SrAlP (P4/nmm)

This crystal was modelled from SrSnP (P4/nmm) by replacing Sn by Al.

Method
r2SCAN: meta-GGA DFT (VASP), gave the structure
PBEsol: plane-wave DFT (VASP), relaxed for itself
SevenNet-l3i5: machine-learned potential, relaxed for itself
PBE: plane-wave DFT (GPAW), relaxed for itself

Computing times, on virtual CPUs of a shared server
Method | k-points | One run
r2SCAN (VASP) | 9×9×4 | not given
r2SCAN (GPAW) | 9×9×4 | 4 min on 2 CPUs
PBEsol (VASP) | 9×9×4 | not given
PBE (GPAW) | 9×9×4 | 85 s on 2 CPUs
SevenNet-l3i5 | n/a | under 1 s on 1 CPU
One run is the wall time to compute the 6-atom cell from scratch, at fixed geometry with those k-points, plus any analysis of its bands, orbitals and charges, which differs between methods.

A machine-learned potential finds that this structure, once disturbed, distorts and gains at least 10 meV per atom. The density of states is a broadened average over interpolated bands, and can be 20% or more from the value at the Fermi level itself. The formation energy's elemental references include orthorhombic P.

Properties
Property | Method and value
Formation energy (eV/atom) | r2SCAN gives −0.754, PBEsol gives −0.620, SevenNet-l3i5 gives −0.650, PBE gives −0.642
Volume per atom (Å³) | r2SCAN gives 27.19, PBEsol gives 26.10, SevenNet-l3i5 gives 26.64, PBE gives 27.25
Bulk modulus (GPa) | SevenNet-l3i5 gives 44
Density of states at E_F (states/eV per atom) | r2SCAN gives 0.19, PBEsol gives 0.22, PBE gives 0.21
Highest phonon at Γ (cm⁻¹) | PBEsol gives 452, SevenNet-l3i5 gives 498

It has no band gap in r2SCAN, and the states at the Fermi level are mainly P p and Al p.

Stability
At 0 K, PBEsol finds it unstable, with imaginary vibration at the zone centre (down to 46i cm⁻¹).

Structure
The crystal is tetragonal (P4/nmm). Its primitive cell in extended XYZ format, in Å:
6
Lattice="4.2907 0 0 0 4.2907 0 0 0 8.8625" pbc="T T T"
P 0 2.145 2.825
P 2.145 0 6.037
Sr 0 2.145 5.928
Sr 2.145 0 2.935
Al 2.145 0 8.286
Al 0 2.145 0.576